Trigonal HfMoCO from first principles

This crystal was built from HfMoCN (P3m1; itself made from TaN by substitution) by replacing N by O.

Method
Structure relaxed by LDA in the program VASP. Relaxed separately: the machine-learned potential PET-OMAD-S.

Computing times, on virtual CPUs of a shared server
Method | k-points | One run
LDA (VASP) | 15×15×7 | 2.5 min on 1 CPU
r2SCAN (VASP) | 15×15×7 | 10 min on 1 CPU
PET-OMAD-S | n/a | under 1 s on 1 CPU
One run is the wall time to compute the 4-atom cell from scratch, at fixed geometry with those k-points, plus any analysis of its bands, orbitals and charges, which differs between methods.

The density of states is a broadened average over interpolated bands, and can be 20% or more from the value at the Fermi level itself. The formation energy's elemental references include diamond-cubic C. The Fermi velocity is from interpolated bands, which at times puts it 10 to 20% too low.

Structure
The crystal is trigonal (P3m1). Its primitive cell in fractional coordinates:
a, b, c = 2.943, 2.943, 5.838 Å; α, β, γ = 90°, 90°, 120°
C 0 0 0.0189
O 0 0 0.4923
Mo 0.3333 0.6667 0.2379
Hf 0.3333 0.6667 0.7509

Stability
At 0 K, PET-OMAD-S finds no imaginary vibration in a supercell of 16 atoms.

Properties
Property | Method and value
Formation energy (eV/atom) | LDA gives −1.213
Volume per atom (Å³) | LDA gives 10.94, PET-OMAD-S gives 11.14
Bulk modulus (GPa) | PET-OMAD-S gives 241
Density of states at E_F (states/eV per atom) | LDA gives 0.39
Mean Fermi velocity (10⁵ m/s) | LDA gives 2.5

It has no band gap in LDA, and the states at the Fermi level are mainly Mo d and Hf d.